Relaxed structures: HfZrSe4

Films of HfZrSe4 with (11-20) faces were cut to different thicknesses. Each has the bulk's composition, and bare surfaces. The in-plane lattice was held at the bulk's, and all atoms relaxed.

The (11-20) surface of HfZrSe4 (R-3m), 5.0 Å film, relaxed in PBE (VASP):
12
Lattice="8.4315 0.0171 0 -2.4835 6.3082 0 0 0 15.5053" pbc="T T F"
Se 0.674 1.565 6.253
Se 4.845 1.596 6.267
Se 1.103 4.729 6.267
Se 5.274 4.76 6.253
Zr -1.242 3.154 7.21
Hf 2.974 3.163 7.249
Hf 0 0 8.256
Zr 4.216 0.009 8.296
Se 6.561 1.583 9.238
Se -0.613 4.742 9.238
Se 2.3 1.598 9.253
Se 3.648 4.727 9.253

The (11-20) surface of HfZrSe4 (R-3m), 7.5 Å film, relaxed in PBE (VASP):
18
Lattice="8.4315 0.0171 0 -2.4835 6.3082 0 0 0 18.0105" pbc="T T F"
Se 0.714 1.431 6.31
Se 4.896 1.456 6.311
Se 1.052 4.869 6.311
Se 5.234 4.894 6.31
Zr -1.242 3.154 6.823
Hf 2.974 3.163 6.85
Hf 0 0 9.005
Zr 4.216 0.009 9.005
Se 2.193 1.787 9.005
Se 6.445 1.769 9.005
Se 3.755 4.538 9.005
Se -0.497 4.556 9.005
Zr -1.242 3.154 11.187
Hf 2.974 3.163 11.16
Se 0.714 1.431 11.701
Se 4.896 1.456 11.699
Se 1.052 4.869 11.699
Se 5.234 4.894 11.701

The (11-20) surface of HfZrSe4 (R-3m), 10.0 Å film, relaxed in PBE (VASP):
24
Lattice="8.4315 0.0171 0 -2.4835 6.3082 0 0 0 20.5158" pbc="T T F"
Se 0.672 1.564 5.265
Se 4.846 1.594 5.282
Se 1.102 4.731 5.282
Se 5.276 4.761 5.265
Zr -1.242 3.154 6.222
Hf 2.974 3.163 6.26
Hf 0 0 7.272
Zr 4.216 0.009 7.314
Se 2.296 1.599 8.262
Se 6.558 1.584 8.251
Se -0.61 4.741 8.251
Se 3.652 4.726 8.262
Se 0.678 1.563 12.253
Se 4.847 1.595 12.265
Se 1.101 4.73 12.265
Se 5.27 4.762 12.253
Zr -1.242 3.154 13.202
Hf 2.974 3.163 13.244
Hf 0 0 14.256
Zr 4.216 0.009 14.294
Se 6.56 1.585 15.234
Se -0.612 4.74 15.234
Se 2.302 1.598 15.251
Se 3.646 4.727 15.251
